Crystal record: VW3S3Se5 (P3m1)

This crystal was derived from NbW3S3Se5 (P3m1; itself made from WSe2 by substitution) by replacing Nb by V.

Method
We optimised the atoms and lattice with plane-wave r2SCAN+D3(BJ) in VASP, keeping the symmetry. We then ran all-electron LDA (FLEUR) on the result. For comparison we relaxed it with rev-vdW-DF2 (VASP).

Computing times, on virtual CPUs of a shared Intel Xeon server
Method | k-points | One run
r2SCAN+D3(BJ) (VASP) | 11×11×1 | not given
r2SCAN+D3(BJ) (GPAW) | 11×11×1 | 6.1 min on 8 CPUs
rev-vdW-DF2 (VASP) | 11×11×1 | not given
LDA (FLEUR) | 11×11×1 | not given
v2-sregTM (VASP) | 11×11×1 | not given
PBEsol+DMFT (w2dynamics) | 12×12×2 | not given
One run is the wall time to compute the 12-atom cell from scratch, at fixed geometry with those k-points, plus any analysis of its bands, orbitals and charges, which differs between methods. DMFT's k-points and times are for primitive cells, which can have fewer atoms, and one run covers its bands and all the iterations of its loop.

r2SCAN+D3(BJ) tends to overstate a metal's moments. The formation energy's elemental references include the S8 molecule. The density of states is a broadened average over interpolated bands, and can be 20% or more from the value at the Fermi level itself. The spins were started parallel, and another order may lie lower.

Structure
Trigonal, P3m1 (No. 156), with a = 3.256 Å, c = 25.363 Å
S 1b (1/3, 2/3, 0.4332), 1c (2/3, 1/3, 0.1839), 1c (2/3, 1/3, 0.0691)
Se 1b (1/3, 2/3, 0.3067), 1b (1/3, 2/3, 0.9467), 1c (2/3, 1/3, 0.6881), 1b (1/3, 2/3, 0.8142), 1c (2/3, 1/3, 0.5557)
V 1b (1/3, 2/3, 0.1265)
W 1c (2/3, 1/3, 0.3735), 1c (2/3, 1/3, 0.8804), 1b (1/3, 2/3, 0.6219)

Properties
Property | Method and value
Formation energy (eV/atom) | r2SCAN+D3(BJ) gives −0.773, rev-vdW-DF2 gives −0.719
Spin moment per atom (μB) | r2SCAN+D3(BJ) gives 0.08, rev-vdW-DF2 gives 0.06, LDA gives 0.04
Volume per atom (Å³) | r2SCAN+D3(BJ) gives 19.41, rev-vdW-DF2 gives 19.32
Density of states within 0.4 eV of E_F (states/eV per atom) | r2SCAN+D3(BJ) gives 0.18, rev-vdW-DF2 gives 0.25, LDA gives 0.28

It has no band gap in r2SCAN+D3(BJ), and the states at the Fermi level are mainly V d and W d. The hybrid HSE06+D3(BJ) in the program VASP has no result, as it failed a test of convergence. Dynamical mean-field theory (PBEsol+DMFT in w2dynamics; U = 4.9 eV and J = 0.64 eV on V d; a static U of 3 eV on S p and 3 eV on Se p) describes the paramagnet at 600 K. Such results depend on U and J, and some true Mott insulators stay metals. The paramagnet is a metal whose quasiparticles are damped, so its mass enhancement is rough. It has a mass enhancement of 1.4 and no large unscreened d moment.